Relaxed structures: Ge4Si

In Ge4Si, a fraction x of the Si atoms was replaced by Sn. Every composition used one cell of 10 atoms with 2 of these sites, and the atoms and the lattice relaxed.

Ge8SnSi (Cm), relaxed in r2SCAN:
{"group": "Cm", "cell": {"a": 21.092, "b": 4.055, "c": 5.736, "beta": 105.75}, "sites": [["Ge", "2a", 0.0426, 0, 0.91], ["Ge", "2a", 0.047, 0.5, 0.6705], ["Ge", "2a", 0.1509, 0.5, 0.5547], ["Ge", "2a", 0.2551, 0.5, 0.878], ["Ge", "2a", 0.2574, 0, 0.1254], ["Ge", "2a", 0.3528, 0, 0.4846], ["Ge", "2a", 0.4451, 0.5, 0.0663], ["Ge", "2a", 0.4493, 0, 0.3178], ["Si", "2a", 0.3499, 0.5, 0.7189], ["Sn", "2a", 0.1499, 0, 0.2738]]}

Ge8SnSi (Cm), relaxed in PBEsol:
{"group": "Cm", "cell": {"a": 21.08, "b": 4.051, "c": 5.735, "beta": 105.76}, "sites": [["Ge", "2a", 0.0424, 0, 0.91], ["Ge", "2a", 0.047, 0.5, 0.6703], ["Ge", "2a", 0.151, 0.5, 0.5551], ["Ge", "2a", 0.2552, 0.5, 0.878], ["Ge", "2a", 0.2575, 0, 0.1258], ["Ge", "2a", 0.353, 0, 0.4855], ["Ge", "2a", 0.4448, 0.5, 0.0663], ["Ge", "2a", 0.4493, 0, 0.3177], ["Si", "2a", 0.3499, 0.5, 0.7186], ["Sn", "2a", 0.1499, 0, 0.2727]]}
